Sn2Ge2SSe3 (R3m)

The starting structure is that of GeSe (Fm-3m), with 1/2 of the Ge replaced by Sn and 1/4 of the Se replaced by S in one ordered arrangement.

Method
We optimised the atoms and lattice with plane-wave r2SCAN in our DFT code, keeping the symmetry. For comparison we relaxed it with the hybrid HSE06 (our DFT code) and PBEsol (our DFT code).

Computing times, on virtual CPUs of a shared AMD EPYC server
Method | k-points | One run
r2SCAN (our DFT code) | 8×8×8 | 1.8 min on 1 CPU
PBEsol (our DFT code) | 8×8×8 | 69 s on 1 CPU
SCAN+rVV10 (VASP) | 8×8×8 | not given
r2SCAN+rVV10 (VASP) | 8×8×8 | not given
TPSSh (VASP) | 4×4×4 | not given
HSE06 (our DFT code) | 4×4×4 | 67 s on 2 CPUs
One run is the wall time to compute the 8-atom cell from scratch, at fixed geometry with those k-points, plus any analysis of its bands, orbitals and charges, which differs between methods. Semilocal runs correct the energies, forces and stresses of HSE06 (our DFT code) for a coarse k-mesh, and a single run's time leaves them out.

The formation energy's elemental references include the S8 molecule. The HSE06 k-mesh is coarse, which can put its gap about 0.05 eV off. A review of the runs doubts the band gap from r2SCAN+rVV10 (VASP), as the k-points may have missed a band edge, or a crossing of bands.

Structure
The crystal is trigonal (R3m). Its primitive cell in JSON:
{"lattice_angstrom": [[2.0088, 3.4794, 0.0], [2.0088, -3.4794, 0.0], [-2.0088, 1.1598, -14.5022]], "species": ["S", "Ge", "Ge", "Se", "Se", "Se", "Sn", "Sn"], "fractional": [[0.1252, 0.2505, 0.3757], [0.5056, 0.0113, 0.5169], [0.251, 0.502, 0.7529], [0.3718, 0.7437, 0.1155], [0.869, 0.738, 0.607], [0.6144, 0.2288, 0.8432], [0.0028, 0.0056, 0.0084], [0.7601, 0.5202, 0.2803]]}

Stability
The polar vibrations of monochalcogenides of Ge, Sn or Pb are sensitive to the pseudopotential, the basis and, with a narrow gap or none, the k-mesh. Under one functional, two programs can differ on them by tens of cm⁻¹, and even on whether the cell is stable, so a difference between methods needn't come from the functional. At 0 K, r2SCAN finds no imaginary vibration at the zone centre.

Properties
Property | r2SCAN | HSE06 | PBEsol
Band gap (eV) | 0.27 | 0.41 | n/a
Formation energy (eV/atom) | −0.281 | −0.265 | −0.342
Volume per atom (Å³) | 25.34 | 24.96 | 23.37
Bulk modulus (GPa) | n/a | n/a | 48
Harmonic-mean electron mass (m_e) | n/a | 0.295 | n/a

The machine-learned potential MACE-MPA-0 disagrees on the bulk modulus, giving 20 GPa.